Relaxed structures: InAl7PAs7

One point defect at a time was put into InAl7PAs7: P-on-As antisite (site 2 of 5); As vacancy (site 4 of 5). The perfect cell has 32 atoms. Its lattice was held, and the atoms relaxed.

A neutral P-on-As antisite (site 2 of 5) in InAl7PAs7 (Cm), 32-atom cell, relaxed in r2SCAN:
32
Lattice="0 -8.0622 0 -6.9824 4.0311 -0.0006 4.6539 0 -13.185" pbc="T T T"
Al -2.321 -4.031 -13.157
Al 1.144 -1.996 -13.176
Al 1.144 1.996 -13.176
P -0.01 0 -12.521
As 3.492 -6.036 -12.373
As 3.492 -2.026 -12.373
As 0.003 -4.031 -12.329
In -0.004 0 -9.964
Al 3.491 -6.046 -9.897
Al 0 -4.031 -9.876
Al 3.491 -2.017 -9.897
As 2.328 -4.031 -9.069
As -1.213 -2.097 -9.027
As 2.42 0 -9.015
As -1.213 2.097 -9.027
Al -1.183 -1.998 -6.579
Al -4.626 0 -6.603
Al -1.183 1.998 -6.579
Al -4.645 -4.031 -6.542
P -2.328 0 -5.912
As 1.158 -6.036 -5.753
As 1.158 -2.026 -5.753
As -2.315 -4.031 -5.72
In -2.327 0 -3.357
Al 1.141 -6.01 -3.278
Al -2.282 -4.031 -3.26
Al 1.141 -2.053 -3.278
P 0.002 -4.031 -2.476
As -3.541 -2.101 -2.436
As 0.098 0 -2.428
As -3.541 2.101 -2.436
Al -6.954 0 -0.071

A neutral P-on-As antisite (site 2 of 5) in InAl7PAs7 (Cm), 32-atom cell, relaxed in PBEsol:
32
Lattice="0 -8.0536 0 -6.9755 4.0268 -0.0004 4.6495 0 -13.1651" pbc="T T T"
Al 1.142 -1.991 -13.154
Al 1.142 1.991 -13.154
Al -2.319 -4.027 -13.137
P -0.011 0 -12.499
As 3.489 -6.028 -12.357
As 3.489 -2.026 -12.357
As 0.004 -4.027 -12.313
In -0.003 0 -9.95
Al 3.486 -6.038 -9.884
Al 0.001 -4.027 -9.861
Al 3.486 -2.015 -9.884
As 2.326 -4.027 -9.054
As -1.211 -2.092 -9.014
As 2.415 0 -9.002
As -1.211 2.092 -9.014
Al -1.183 -1.993 -6.566
Al -4.619 0 -6.591
Al -1.183 1.993 -6.566
Al -4.641 -4.027 -6.53
P -2.326 0 -5.898
As 1.157 -6.029 -5.745
As -2.312 -4.027 -5.712
As 1.157 -2.025 -5.745
In -2.324 0 -3.352
Al 1.139 -6 -3.273
Al -2.276 -4.027 -3.254
Al 1.139 -2.053 -3.273
P 0.003 -4.027 -2.472
As -3.537 -2.096 -2.434
As 0.097 0 -2.426
As -3.537 2.096 -2.434
Al -6.945 0 -0.072

A neutral As vacancy (site 4 of 5) in InAl7PAs7 (Cm), 32-atom cell, spin-polarized, relaxed in r2SCAN:
31
Lattice="0 -8.0622 0 -6.9824 4.0311 -0.0006 4.6539 0 -13.185" pbc="T T T"
Al 4.642 0 -13.156
P -0.028 0 -12.561
As 3.463 -6.049 -12.348
As -0.015 -4.031 -12.323
As 3.463 -2.013 -12.348
Al 0.031 -4.031 -9.863
Al -3.475 -2.03 -9.865
In 0.111 0 -9.941
Al -3.475 2.03 -9.865
As 2.353 -4.031 -9.057
As -1.179 -2.088 -9.008
As -1.179 2.088 -9.008
As 2.523 0 -8.844
Al -1.098 -1.873 -6.582
Al -4.637 0 -6.598
Al -1.098 1.873 -6.582
Al -4.336 -4.031 -6.281
P -2.351 0 -5.864
As 1.213 -6.062 -5.735
As 1.213 -2 -5.735
Al -2.524 -4.031 -3.711
Al 1.095 -6.002 -3.274
Al 1.095 -2.061 -3.274
In -2.376 0 -3.301
As -0.204 -4.031 -2.576
As -3.585 -2.139 -2.493
As -3.585 2.139 -2.493
As 0.066 0 -2.426
Al -0.037 -4.031 -0.065
Al -3.527 -2.013 -0.028
Al -3.527 2.013 -0.028

A neutral As vacancy (site 4 of 5) in InAl7PAs7 (Cm), 32-atom cell, spin-polarized, relaxed in PBEsol:
31
Lattice="0 -8.0536 0 -6.9755 4.0268 -0.0004 4.6495 0 -13.1651" pbc="T T T"
Al 4.64 0 -13.14
P -0.023 0 -12.544
As 3.463 -6.041 -12.331
As -0.014 -4.027 -12.303
As 3.463 -2.013 -12.331
Al -3.478 -2.029 -9.852
In 0.094 0 -9.921
Al -3.478 2.029 -9.852
Al 0.025 -4.027 -9.842
As 2.348 -4.027 -9.042
As -1.188 -2.088 -8.979
As -1.188 2.088 -8.979
As 2.505 0 -8.832
Al -4.635 0 -6.582
Al -1.122 -1.902 -6.541
Al -1.122 1.902 -6.541
Al -4.339 -4.027 -6.286
P -2.354 0 -5.842
As 1.208 -6.058 -5.726
As 1.208 -1.996 -5.726
Al -2.483 -4.027 -3.769
Al 1.108 -5.994 -3.265
Al 1.108 -2.06 -3.265
In -2.376 0 -3.287
As -0.2 -4.027 -2.576
As -3.559 -2.158 -2.504
As -3.559 2.158 -2.504
As 0.07 0 -2.427
Al -0.031 -4.027 -0.067
Al -3.518 -2.014 -0.033
Al -3.518 2.014 -0.033
